Relaxed structures: TlHgAsS3

The amount of Cd in TlHgAsS3 was varied, by putting it in place of one Tl atom in cells of 48 and 24 atoms. In each cell the atoms and the lattice relaxed.

TlHgAsS3 (Cmce), relaxed in r2SCAN:
{"group": "Cmce", "cell": {"a": 8.27, "b": 9.212, "c": 16.495}, "sites": [["As", "8f", 0, 0.0731, 0.6093], ["Hg", "8e", 0.25, 0.1702, 0.25], ["S", "8f", 0, 0.1434, 0.7386], ["S", "16g", 0.216, 0.0787, 0.3917], ["Tl", "8f", 0, 0.164, 0.9499]]}

TlHgAsS3 (Cmce), relaxed in r2SCAN+rVV10:
{"group": "Cmce", "cell": {"a": 8.14, "b": 9.133, "c": 16.228}, "sites": [["As", "8f", 0, 0.0736, 0.6081], ["Hg", "8e", 0.25, 0.173, 0.25], ["S", "8f", 0, 0.1379, 0.7406], ["S", "16g", 0.2197, 0.0792, 0.3938], ["Tl", "8f", 0, 0.1633, 0.9517]]}

TlHgAsS3 (Cmce), relaxed in PBE0:
{"group": "Cmce", "cell": {"a": 8.352, "b": 9.218, "c": 16.728}, "sites": [["As", "8f", 0, 0.0774, 0.6115], ["Hg", "8e", 0.25, 0.1662, 0.25], ["S", "8f", 0, 0.1526, 0.7378], ["S", "16g", 0.2123, 0.0735, 0.3887], ["Tl", "8f", 0, 0.167, 0.9465]]}

TlHgAsS3 (Cmce), relaxed in HSE06:
{"group": "Cmce", "cell": {"a": 8.378, "b": 9.219, "c": 16.768}, "sites": [["As", "8f", 0, 0.0777, 0.6117], ["Hg", "8e", 0.25, 0.1653, 0.25], ["S", "8f", 0, 0.1538, 0.7376], ["S", "16g", 0.2118, 0.0732, 0.3884], ["Tl", "8f", 0, 0.1674, 0.9462]]}

Cd substituting for Tl in TlHgAsS3 (Cmce), 12.5% Cd, relaxed in r2SCAN:
48
Lattice="8.4487 0 0 0 -8.9646 0.0556 -4.2244 4.5764 -16.5074" pbc="T T T"
Tl 0 -1.305 -15.542
Tl 4.224 3.138 -15.53
S -1.783 -3.723 -14.697
S 1.783 -3.723 -14.697
As 4.224 -0.634 -14.692
S -2.428 0.767 -14.704
S 2.428 0.767 -14.704
As 0 3.828 -14.715
S 4.224 -1.263 -12.567
S 0 3.204 -12.585
Hg -2.114 -2.962 -12.348
Hg 2.114 -2.962 -12.348
Hg -2.1 1.469 -12.333
Hg 2.1 1.469 -12.333
S 4.224 3.176 -12.2
S 0 -1.273 -12.13
As 4.224 -5.102 -10.035
S -2.448 -3.705 -10
S 2.448 -3.705 -10
As 0 -0.648 -9.986
S -1.802 0.749 -9.986
S 1.802 0.749 -9.986
Tl 0 -5.697 -9.136
Tl 4.224 -1.411 -8.922
Tl 4.224 1.72 -7.435
As 0 0.465 -6.551
S 2.006 -4.953 -6.516
S 6.442 -4.953 -6.516
As 4.224 -3.838 -6.5
S 1.704 -1.08 -6.547
S 6.744 -1.08 -6.547
Cd 0 -3.283 -6.237
S 4.224 -3.208 -4.371
S 0 1.156 -4.441
Hg 1.983 -5.896 -4.224
Hg 6.466 -5.896 -4.224
Hg 2.323 -1.285 -4.16
Hg 6.125 -1.285 -4.16
S 4.224 -7.479 -4.044
S 0 -2.788 -3.601
As 4.224 -8.014 -1.85
S 1.797 -5.237 -1.835
S 6.651 -5.237 -1.835
S 2.486 -0.491 -1.842
S 5.963 -0.491 -1.842
As 0 -3.863 -1.66
Tl 4.224 -2.981 -0.963
Tl 0 -7.559 -0.827

Cd substituting for Tl in TlHgAsS3 (Cmce), 12.5% Cd, relaxed in PBEsol:
48
Lattice="8.1721 0 0 0 -8.9154 0.0367 -4.086 4.5196 -16.0168" pbc="T T T"
Tl 4.086 3.093 -15.178
Tl 0 -1.34 -15.141
S -1.791 -3.687 -14.314
S 1.791 -3.687 -14.314
As 4.086 -0.597 -14.32
S -2.285 0.795 -14.341
S 2.285 0.795 -14.341
As 0 3.826 -14.31
S 4.086 -1.148 -12.143
S 0 3.288 -12.133
Hg -2.041 -2.824 -11.986
Hg 2.041 -2.824 -11.986
Hg -2.035 1.6 -11.988
Hg 2.035 1.6 -11.988
S 4.086 3.271 -11.908
S 0 -1.146 -11.83
As 4.086 -5.072 -9.709
S -2.303 -3.672 -9.657
S 2.303 -3.672 -9.657
As 0 -0.601 -9.643
S -1.802 0.801 -9.644
S 1.802 0.801 -9.644
Tl 0 -5.686 -8.87
Tl 4.086 -1.37 -8.813
Tl 4.086 1.549 -7.268
S 2.107 -4.968 -6.382
S 6.065 -4.968 -6.382
S 1.714 -1.147 -6.394
S 6.458 -1.147 -6.394
As 0 0.381 -6.449
As 4.086 -3.669 -6.297
Cd 0 -3.336 -6.273
S 0 1.095 -4.308
Hg 1.973 -6.037 -4.115
Hg 6.199 -6.037 -4.115
S 4.086 -3.267 -4.101
S 4.086 -7.641 -3.986
Hg 2.168 -1.437 -3.958
Hg 6.004 -1.437 -3.958
S 0 -2.989 -3.622
As 4.086 -8.035 -1.741
S 1.815 -5.27 -1.739
S 6.357 -5.27 -1.739
S 2.335 -0.551 -1.67
S 5.838 -0.551 -1.67
As 0 -3.919 -1.57
Tl 4.086 -2.983 -0.83
Tl 0 -7.495 -0.742

Cd substituting for Tl in TlHgAsS3 (Cmce), 12.5% Cd, relaxed in r2SCAN+rVV10:
48
Lattice="8.2652 0 0 0 -8.8777 0.022 -4.1326 4.4717 -16.2627" pbc="T T T"
Tl 0 -1.352 -15.381
Tl 4.133 3.053 -15.395
S -1.787 -3.723 -14.539
S 1.787 -3.723 -14.539
As 4.133 -0.659 -14.504
S -2.336 0.738 -14.531
S 2.336 0.738 -14.531
As 0 3.749 -14.511
S 4.133 -1.223 -12.356
S 0 3.206 -12.353
Hg -2.066 -2.939 -12.186
Hg 2.066 -2.939 -12.186
Hg -2.058 1.475 -12.155
Hg 2.058 1.475 -12.155
S 0 -1.228 -12.017
S 4.133 3.186 -12.045
As 4.133 -5.1 -9.879
S -2.354 -3.699 -9.833
S 2.354 -3.699 -9.833
As 0 -0.707 -9.843
S -1.797 0.696 -9.812
S 1.797 0.696 -9.812
Tl 0 -5.712 -9.017
Tl 4.133 -1.409 -8.873
Tl 4.133 1.534 -7.29
S 1.998 -4.958 -6.482
S 6.267 -4.958 -6.482
S 1.709 -1.065 -6.498
S 6.556 -1.065 -6.498
As 0 0.476 -6.472
As 4.133 -3.78 -6.439
Cd 0 -3.252 -6.336
S 4.133 -3.262 -4.278
S 0 1.091 -4.332
Hg 1.95 -5.892 -4.174
Hg 6.315 -5.892 -4.174
Hg 2.255 -1.355 -4.079
Hg 6.01 -1.355 -4.079
S 4.133 -7.5 -4.032
S 0 -2.875 -3.653
As 4.133 -7.976 -1.814
S 1.802 -5.187 -1.788
S 6.463 -5.187 -1.788
S 2.39 -0.529 -1.757
S 5.876 -0.529 -1.757
As 0 -3.819 -1.642
Tl 4.133 -2.963 -0.878
Tl 0 -7.465 -0.794

Cd substituting for Tl in TlHgAsS3 (Cmce), 12.5% Cd, relaxed in HSE06:
48
Lattice="8.4954 0 0 0 -9.0717 0.1115 -4.2477 4.7324 -16.7658" pbc="T T T"
Tl 0 -1.259 -15.711
Tl 4.248 3.249 -15.697
As 4.248 -0.55 -14.859
S -2.465 0.839 -14.861
S 2.465 0.839 -14.861
As 0 3.981 -14.895
S -1.77 -3.689 -14.805
S 1.77 -3.689 -14.805
S 0 3.293 -12.787
S 4.248 -1.212 -12.743
Hg -2.128 -2.848 -12.483
Hg 2.128 -2.848 -12.483
Hg -2.105 1.604 -12.518
Hg 2.105 1.604 -12.518
S 4.248 3.263 -12.384
S 0 -1.223 -12.245
As 4.248 -5.054 -10.192
S -2.482 -3.673 -10.163
S 2.482 -3.673 -10.163
S -1.794 0.875 -10.177
S 1.794 0.875 -10.177
As 0 -0.503 -10.128
Tl 0 -5.67 -9.23
Tl 4.248 -1.423 -8.941
Tl 4.248 1.924 -7.699
As 0 0.4 -6.65
S 1.689 -1.124 -6.575
S 6.806 -1.124 -6.575
S 2.064 -4.955 -6.518
S 6.431 -4.955 -6.518
As 4.248 -3.856 -6.527
Cd 0 -3.357 -6.212
S 0 1.205 -4.575
S 4.248 -3.183 -4.409
Hg 2.007 -6.034 -4.28
Hg 6.488 -6.034 -4.28
Hg 2.327 -1.317 -4.206
Hg 6.169 -1.317 -4.206
S 4.248 -7.556 -4.071
S 0 -2.791 -3.61
As 4.248 -8.088 -1.888
S 1.783 -5.302 -1.908
S 6.712 -5.302 -1.908
S 2.518 -0.45 -1.924
S 5.977 -0.45 -1.924
As 0 -3.943 -1.711
Tl 4.248 -2.952 -0.999
Tl 0 -7.618 -0.817

Cd substituting for Tl in TlHgAsS3 (Cmce), 25% Cd, spin-polarized, relaxed in r2SCAN (doubtful):
24
Lattice="4.1692 -4.4729 0.1149 4.1692 4.4729 -0.1149 0 -0.4006 16.604" pbc="T T T"
Tl 4.169 3.021 0.842
S 2.382 0.68 1.795
S 5.956 0.68 1.795
As 4.169 -0.718 1.852
S 4.169 -1.283 3.998
Hg 2.098 1.498 4.153
Hg 6.24 1.498 4.153
S 4.169 3.207 4.263
As 4.169 3.856 6.405
S 1.776 0.794 6.52
S 6.562 0.794 6.52
Tl 4.169 -1.162 7.445
Cd 4.169 0.963 9.661
S 1.762 -1.288 10.008
S 6.576 -1.288 10.008
As 4.169 -4.298 10.109
S 4.169 -3.647 12.242
Hg 2.129 -1.873 12.424
Hg 6.209 -1.873 12.424
S 4.169 0.896 12.545
As 4.169 0.317 14.725
S 2.387 -1.077 14.763
S 5.952 -1.077 14.763
Tl 4.169 -3.427 15.835

Cd substituting for Tl in TlHgAsS3 (Cmce), 25% Cd, spin-polarized, relaxed in PBEsol:
24
Lattice="4.0949 -4.4177 0.0897 4.0949 4.4177 -0.0897 0 -0.3151 16.0967" pbc="T T T"
Tl 4.095 2.977 0.766
As 4.095 -0.688 1.74
S 2.297 0.7 1.693
S 5.893 0.7 1.693
S 4.095 -1.206 3.91
Hg 2.063 1.565 4.034
Hg 6.127 1.565 4.034
S 4.095 3.234 4.121
As 4.095 3.819 6.293
S 1.785 0.805 6.387
S 6.404 0.805 6.387
Tl 4.095 -1.19 7.249
Cd 4.095 1.046 9.288
S 1.762 -1.201 9.643
S 6.428 -1.201 9.643
As 4.095 -4.159 9.721
S 4.095 -3.571 11.888
Hg 2.084 -1.861 12.048
Hg 6.106 -1.861 12.048
S 4.095 0.893 12.124
As 4.095 0.373 14.336
S 2.3 -1.01 14.371
S 5.89 -1.01 14.371
Tl 4.095 -3.305 15.372

Cd substituting for Tl in TlHgAsS3 (Cmce), 25% Cd, spin-polarized, relaxed in r2SCAN+rVV10:
24
Lattice="4.1068 -4.4179 0.0856 4.1068 4.4179 -0.0856 0 -0.2938 16.3301" pbc="T T T"
Tl 4.107 2.984 0.787
S 2.316 0.685 1.74
S 5.897 0.685 1.74
As 4.107 -0.706 1.803
S 4.107 -1.216 3.965
Hg 2.068 1.504 4.103
Hg 6.145 1.504 4.103
S 4.107 3.222 4.191
As 4.107 3.784 6.356
S 1.778 0.777 6.47
S 6.435 0.777 6.47
Tl 4.107 -1.189 7.362
Cd 4.107 1.054 9.428
S 1.758 -1.152 9.79
S 6.455 -1.152 9.79
As 4.107 -4.108 9.895
S 4.107 -3.543 12.054
Hg 2.09 -1.777 12.209
Hg 6.123 -1.777 12.209
S 4.107 0.929 12.301
As 4.107 0.415 14.505
S 2.32 -0.971 14.553
S 5.893 -0.971 14.553
Tl 4.107 -3.286 15.585

Cd substituting for Tl in TlHgAsS3 (Cmce), 25% Cd, spin-polarized, relaxed in PBE0:
24
Lattice="4.176 -4.4854 0.1269 4.176 4.4854 -0.1269 0 -0.4379 16.9162" pbc="T T T"
Tl 4.176 3.028 0.915
As 4.176 -0.72 1.913
S 2.404 0.672 1.873
S 5.948 0.672 1.873
S 4.176 -1.316 4.049
Hg 2.099 1.511 4.215
Hg 6.253 1.511 4.215
S 4.176 3.181 4.345
As 4.176 3.874 6.467
S 1.762 0.793 6.567
S 6.59 0.793 6.567
Tl 4.176 -1.132 7.484
Cd 4.176 0.853 9.948
As 4.176 -4.366 10.345
S 1.755 -1.329 10.262
S 6.597 -1.329 10.262
S 4.176 -3.665 12.457
Hg 2.142 -1.915 12.665
Hg 6.21 -1.915 12.665
S 4.176 0.923 12.834
S 2.408 -1.105 14.989
S 5.944 -1.105 14.989
As 4.176 0.284 14.986
Tl 4.176 -3.454 16.111

Cd substituting for Tl in TlHgAsS3 (Cmce), 25% Cd, spin-polarized, relaxed in HSE06:
24
Lattice="4.188 -4.4861 0.1363 4.188 4.4861 -0.1363 0 -0.4716 16.9713" pbc="T T T"
Tl 4.188 3.028 0.924
As 4.188 -0.727 1.925
S 2.415 0.667 1.882
S 5.961 0.667 1.882
S 4.188 -1.327 4.061
Hg 2.105 1.503 4.224
Hg 6.271 1.503 4.224
S 4.188 3.172 4.355
As 4.188 3.877 6.474
S 1.763 0.797 6.579
S 6.613 0.797 6.579
Tl 4.188 -1.122 7.495
Cd 4.188 0.811 10.001
S 1.756 -1.366 10.305
S 6.62 -1.366 10.305
As 4.188 -4.403 10.393
S 4.188 -3.69 12.502
Hg 2.148 -1.941 12.709
Hg 6.228 -1.941 12.709
S 4.188 0.899 12.874
S 2.419 -1.134 15.034
S 5.957 -1.134 15.034
As 4.188 0.257 15.027
Tl 4.188 -3.486 16.159
